Relaxed structures: La2SSeH2

In La2SSeH2, a fraction x of the Se atoms was replaced by Te. Every composition used one cell of 12 atoms with 2 of these sites, and the atoms and the lattice relaxed.

La2SSeH2 (P-3m1), relaxed in PBEsol+D3 (GPAW):
{"group": "P-3m1", "cell": {"a": 4.016, "c": 7.636}, "sites": [["H", "2d", "1/3", "2/3", 0.2585], ["La", "2d", "1/3", "2/3", 0.7407], ["S", "1b", 0, 0, 0.5], ["Se", "1a", 0, 0, 0]]}

La2SSeH2 (started in P-3m1), relaxed in mBEEF (VASP):
{"group": "C2/m", "cell": {"a": 7.079, "b": 4.087, "c": 7.876, "beta": 90.0}, "sites": [["H", "4i", 0.167, 0.5, 0.7424], ["La", "4i", 0.1662, 0.5, 0.2585], ["S", "2c", 0, 0, 0.5], ["Se", "2a", 0, 0, 0]]}

La2SSeH2 (P-3m1), relaxed in HSE12 (our DFT code):
{"group": "P-3m1", "cell": {"a": 4.075, "c": 7.822}, "sites": [["H", "2d", "1/3", "2/3", 0.742], ["La", "2d", "1/3", "2/3", 0.2588], ["S", "1b", 0, 0, 0.5], ["Se", "1a", 0, 0, 0]]}

La2SSeH2 (P-3m1), relaxed in HSE06 (our DFT code):
{"group": "P-3m1", "cell": {"a": 4.075, "c": 7.818}, "sites": [["H", "2d", "1/3", "2/3", 0.742], ["La", "2d", "1/3", "2/3", 0.2588], ["S", "1b", 0, 0, 0.5], ["Se", "1a", 0, 0, 0]]}

La2SSeH2 (P-3m1), relaxed in LDA (CP2K):
{"group": "P-3m1", "cell": {"a": 4.018, "c": 7.666}, "sites": [["H", "2d", "1/3", "2/3", 0.2581], ["La", "2d", "1/3", "2/3", 0.7412], ["S", "1b", 0, 0, 0.5], ["Se", "1a", 0, 0, 0]]}

La4S2TeSeH4 (C2/m), relaxed in PBEsol (our DFT code):
{"group": "C2/m", "cell": {"a": 17.227, "b": 4.071, "c": 7.061, "beta": 114.11}, "sites": [["H", "4i", 0.131, 0.5, 0.2969], ["H", "4i", 0.1329, 0, 0.8013], ["La", "4i", 0.1316, 0, 0.4699], ["La", "4i", 0.1356, 0.5, 0.9651], ["S", "4i", 0.25, 0, 0.253], ["Se", "2d", 0, 0.5, 0.5], ["Te", "2a", 0, 0, 0]]}

La4S2TeSeH4 (C2/m), relaxed in mBEEF (VASP):
{"group": "C2/m", "cell": {"a": 17.626, "b": 4.116, "c": 7.146, "beta": 113.85}, "sites": [["H", "4i", 0.131, 0.5, 0.2979], ["H", "4i", 0.1321, 0, 0.8005], ["La", "4i", 0.1311, 0, 0.4697], ["La", "4i", 0.135, 0.5, 0.9656], ["S", "4i", 0.2495, 0.5, 0.7482], ["Se", "2d", 0, 0.5, 0.5], ["Te", "2a", 0, 0, 0]]}

La4S2TeSeH4 (C2/m), relaxed in HSE12 (our DFT code):
{"group": "C2/m", "cell": {"a": 17.525, "b": 4.104, "c": 7.121, "beta": 113.9}, "sites": [["H", "4i", 0.1314, 0.5, 0.2979], ["H", "4i", 0.1325, 0, 0.8004], ["La", "4i", 0.1313, 0, 0.4695], ["La", "4i", 0.1351, 0.5, 0.9649], ["S", "4i", 0.2498, 0.5, 0.7479], ["Se", "2d", 0, 0.5, 0.5], ["Te", "2a", 0, 0, 0]]}

La4S2TeSeH4 (C2/m), relaxed in HSE06 (our DFT code):
{"group": "C2/m", "cell": {"a": 17.518, "b": 4.104, "c": 7.121, "beta": 113.91}, "sites": [["H", "4i", 0.1313, 0.5, 0.2978], ["H", "4i", 0.1325, 0, 0.8005], ["La", "4i", 0.1313, 0, 0.4695], ["La", "4i", 0.1352, 0.5, 0.9649], ["S", "4i", 0.2498, 0.5, 0.7478], ["Se", "2d", 0, 0.5, 0.5], ["Te", "2a", 0, 0, 0]]}

La4S2TeSeH4 (C2/m), relaxed in LDA (CP2K):
{"group": "C2/m", "cell": {"a": 17.197, "b": 4.047, "c": 7.019, "beta": 114.0}, "sites": [["H", "4i", 0.1313, 0.5, 0.2976], ["H", "4i", 0.1325, 0, 0.8007], ["La", "4i", 0.1315, 0, 0.4697], ["La", "4i", 0.1354, 0.5, 0.965], ["S", "4i", 0.25, 0.5, 0.747], ["Se", "2d", 0, 0.5, 0.5], ["Te", "2a", 0, 0, 0]]}

La2STeH2 (P-3m1), relaxed in r2SCAN (our DFT code):
{"group": "P-3m1", "cell": {"a": 4.154, "c": 8.229}, "sites": [["H", "2d", "1/3", "2/3", 0.7305], ["La", "2d", "1/3", "2/3", 0.2735], ["S", "1b", 0, 0, 0.5], ["Te", "1a", 0, 0, 0]]}

La2STeH2 (started in P-3m1), relaxed in mBEEF (VASP):
{"group": "C2/m", "cell": {"a": 7.185, "b": 4.149, "c": 8.24, "beta": 90.01}, "sites": [["H", "4i", 0.1665, 0.5, 0.7326], ["La", "4i", 0.1669, 0.5, 0.2727], ["S", "2c", 0, 0, 0.5], ["Te", "2a", 0, 0, 0]]}

La2STeH2 (P-3m1), relaxed in HSE12 (our DFT code):
{"group": "P-3m1", "cell": {"a": 4.136, "c": 8.188}, "sites": [["H", "2d", "1/3", "2/3", 0.7315], ["La", "2d", "1/3", "2/3", 0.2733], ["S", "1b", 0, 0, 0.5], ["Te", "1a", 0, 0, 0]]}

La2STeH2 (P-3m1), relaxed in LDA (CP2K):
{"group": "P-3m1", "cell": {"a": 4.077, "c": 8.031}, "sites": [["H", "2d", "1/3", "2/3", 0.2684], ["La", "2d", "1/3", "2/3", 0.726], ["S", "1b", 0, 0, 0.5], ["Te", "1a", 0, 0, 0]]}
